Relaxed structures: In2GaAlN4

Shear strain was applied to In2GaAlN4 between [001] and [010]. The strain is the decrease of the right angle between them, in hundredths of a radian. Indices refer to the conventional cell of the ordered crystal (Pm). Only the atoms relaxed in the strained cells.

In2GaAlN4 (Pm), +1.8% shear strain between [001] and [010], relaxed in PBE (VASP):
8
Lattice="-0.0071 -0.0001 -5.4705 0.0302 3.3503 0 5.8669 0.0528 0.0001" pbc="T T T"
In 4.859 1.704 -5.469
N 1.131 1.704 -4.947
N 3.716 0.035 -4.712
In 1.045 1.699 -2.743
Ga 3.894 3.379 -2.747
N 4.808 1.699 -2.192
N 2.121 3.367 -1.907
Al 1.984 0.025 -0.008

In2GaAlN4 (Pm), +3.6% shear strain between [001] and [010], relaxed in PBE (VASP):
8
Lattice="-0.0071 -0.0001 -5.4705 0.0603 3.3503 0 5.8669 0.1056 0.0001" pbc="T T T"
In 4.874 1.732 -5.47
N 1.145 1.732 -4.947
N 3.716 0.07 -4.712
In 1.059 1.724 -2.743
Ga 3.924 3.408 -2.747
N 4.824 1.723 -2.192
N 2.151 3.384 -1.907
Al 1.984 0.049 -0.008

In2GaAlN4 (Pm), +5.4% shear strain between [001] and [010], relaxed in PBE (VASP):
8
Lattice="-0.0071 -0.0002 -5.4705 0.0905 3.3503 0 5.8669 0.1584 0.0001" pbc="T T T"
In 4.889 1.761 -5.47
N 1.159 1.761 -4.947
N 3.715 0.106 -4.711
In 1.075 1.748 -2.743
Ga 3.954 3.437 -2.747
N 4.84 1.746 -2.193
N 2.182 3.401 -1.907
Al 1.984 0.074 -0.008
